Hexagonal MgSc2N from first principles

The starting structure is a calculated one, made by putting other elements into a structure from the Materials Project or the Crystallography Open Database and relaxing it with the learned potential PET-OMat.

How was it computed?
The geometry is from r2SCAN (our DFT code, 500 eV cutoff) under symmetry constraints. Single-point runs followed with the hybrid HSE06 (our DFT code). Values from PBEsol (our DFT code) and the machine-learned potential PET-OMat-S follow a separate relaxation.

Computing times, on virtual CPUs of a shared AMD EPYC server
Method | k-points | One run
r2SCAN (our DFT code) | 13×13×3 | 35 s on 1 CPU
r2SCAN (VASP) | 13×13×3 | not given
PBEsol (our DFT code) | 13×13×3 | 23 s on 1 CPU
r2SCAN+D3(BJ)-ATM (our DFT code) | 13×13×3 | 21 s on 1 CPU
HSE06 (our DFT code) | 12×12×3 | 41 s on 8 CPUs
HSEsol (our DFT code) | 12×12×3 | 34 s on 8 CPUs
PET-OMat-S | n/a | under 1 s on 1 CPU
One run is the wall time to compute the 8-atom cell from scratch, at fixed geometry with those k-points, plus any analysis of its bands, orbitals and charges, which differs between methods.

HSE06 tends to make a metal's bands too wide and its moments too large, so a GGA is often nearer to measurement. The density of states is a broadened average over interpolated bands, and can be 20% or more from the value at the Fermi level itself.

Where are the atoms?
The crystal is hexagonal (P63/mmc). Its primitive cell in POSCAR format:
MgSc2N
1.0
3.231 0 0
-1.6155 2.7981 0
0 0 15.792
N Mg Sc
2 2 4
Direct
0 0 0
0 0 0.5
0.3333 0.6667 0.25
0.6667 0.3333 0.75
0.3333 0.6667 0.5765
0.6667 0.3333 0.4235
0.6667 0.3333 0.0765
0.3333 0.6667 0.9235

What does the calculation predict?
Property | Method and value
Formation energy (eV/atom) | r2SCAN gives −1.078, PBEsol gives −1.047, PET-OMat-S gives −0.995
Volume per atom (Å³) | r2SCAN gives 17.85, PBEsol gives 17.44, PET-OMat-S gives 17.90
Bulk modulus (GPa) | PET-OMat-S gives 74
Density of states at E_F (states/eV per atom) | r2SCAN gives 0.93, HSE06 gives 0.76, PBEsol gives 0.96
Highest phonon at Γ (cm⁻¹) | PBEsol gives 483, PET-OMat-S gives 464

It has no band gap in r2SCAN, and the states at the Fermi level are mainly Sc d. It has none in HSE06 or HSEsol either.

What is known of its stability?
At 0 K, PBEsol finds almost no stiffness against one strain.